Relaxed structures: AgIn

The outermost plane of In on both faces of a (100) film of AgIn was replaced by Al, Sn or Au. The film has 10 atoms in its cell. They relaxed, at the in-plane lattice that an earlier step gave it.

A (100) film of AgIn, about 12 Å thick ({101} on the underlying tetragonal axes), relaxed in PBE (VASP):
10
Lattice="4.9133 0 0 0 3.6584 0 0 0 22.6199" pbc="T T F"
In 1.298 1.829 6.066
Ag 3.751 0 6.686
In 1.613 0 8.763
Ag 4.151 1.829 8.919
Ag 0.074 0 11.31
In 2.531 1.829 11.31
Ag 0.911 1.829 13.701
In 3.449 0 13.856
Ag 1.311 0 15.933
In 3.763 1.829 16.554

A (100) film of AgIn, about 12 Å thick ({101} on the underlying tetragonal axes), with Al for the outermost In, relaxed in PBE (VASP):
10
Lattice="4.9133 0 0 0 3.6584 0 0 0 23.4884" pbc="T T F"
Ag 3.152 0 6.919
Al 0.954 1.829 6.91
Ag 4.046 1.829 9.097
In 1.514 0 9.298
Ag 0.074 0 11.744
In 2.531 1.829 11.744
In 3.547 0 14.19
Ag 1.015 1.829 14.391
Ag 1.909 0 16.569
Al 4.108 1.829 16.578

A (100) film of AgIn, about 12 Å thick ({101} on the underlying tetragonal axes), with Sn for the outermost In, relaxed in PBE (VASP):
10
Lattice="4.9133 0 0 0 3.6584 0 0 0 23.4884" pbc="T T F"
Sn 1.08 1.829 6.76
Ag 3.556 0 7.123
In 1.648 0 9.298
Ag 4.213 1.829 9.366
Ag 0.074 0 11.744
In 2.531 1.829 11.744
Ag 0.848 1.829 14.122
In 3.413 0 14.19
Ag 1.505 0 16.365
Sn 3.982 1.829 16.729

A (100) film of AgIn, about 12 Å thick ({101} on the underlying tetragonal axes), with Au for the outermost In, relaxed in PBE (VASP):
10
Lattice="4.9133 0 0 0 3.6584 0 0 0 23.4884" pbc="T T F"
Ag 3.823 0 7.22
Au 1.257 1.829 7.171
In 1.672 0 9.227
Ag 4.167 1.829 9.452
Ag 0.074 0 11.744
In 2.531 1.829 11.744
Ag 0.895 1.829 14.036
In 3.389 0 14.261
Ag 1.238 0 16.269
Au 3.804 1.829 16.318
